Orthorhombic Ni2PtSi from first principles

This crystal was derived from Ni2GeSi (Pmc21; itself made from NiGe by substitution) by replacing Ge by Pt.

Method
Structure relaxed by r2SCAN in the program VASP. Relaxed separately: PBEsol (VASP) and the machine-learned potential MACE-MPA-0.

Computing times, on virtual CPUs of a shared Intel Xeon server
Method | k-points | One run
r2SCAN (VASP) | 11×6×7 | not given
r2SCAN (GPAW) | 11×6×7 | 12 min on 8 CPUs
PBEsol (VASP) | 11×6×7 | not given
LAK (VASP) | 11×6×7 | not given
MACE-MPA-0 | n/a | under 1 s on 1 CPU
One run is the wall time to compute the 8-atom cell from scratch, at fixed geometry with those k-points, plus any analysis of its bands, orbitals and charges, which differs between methods.

The cell's proportions changed by 78% as it relaxed. A machine-learned potential finds that this structure, once disturbed, distorts and gains at least 13 meV per atom. The properties listed below are for a state with no moment on Ni. The density of states is a broadened average over interpolated bands, and can be 20% or more from the value at the Fermi level itself. A review of the runs doubts the volume per atom, density of states and formation energy, as the cell's symmetry or starting geometry may have kept it from a lower structure.

Properties
Property | r2SCAN | PBEsol | MACE-MPA-0
Formation energy (eV/atom) | −0.372 | −0.440 | −0.370
Volume per atom (Å³) | 11.93 | 11.83 | 12.27
Density of states at E_F (states/eV per atom) | 0.61 | 0.62 | n/a

It has no band gap in r2SCAN, and the states at the Fermi level are mainly Ni d and Pt d.

Stability
At 0 K, MACE-MPA-0 finds it unstable, with imaginary vibration at the zone centre (down to 71i cm⁻¹).

Structure
The crystal is orthorhombic (Pmma). Its primitive cell in POSCAR format:
Ni2PtSi
1.0
3.5292 0 0
0 7.1992 0
0 0 3.7574
Si Ni Pt
2 4 2
Direct
0 0.6324 0.5
0 0.3676 0
0.5 0.3952 0.5
0 0.1391 0.5
0.5 0.6048 0
0 0.8609 0
0.5 0.8603 0.5
0.5 0.1397 0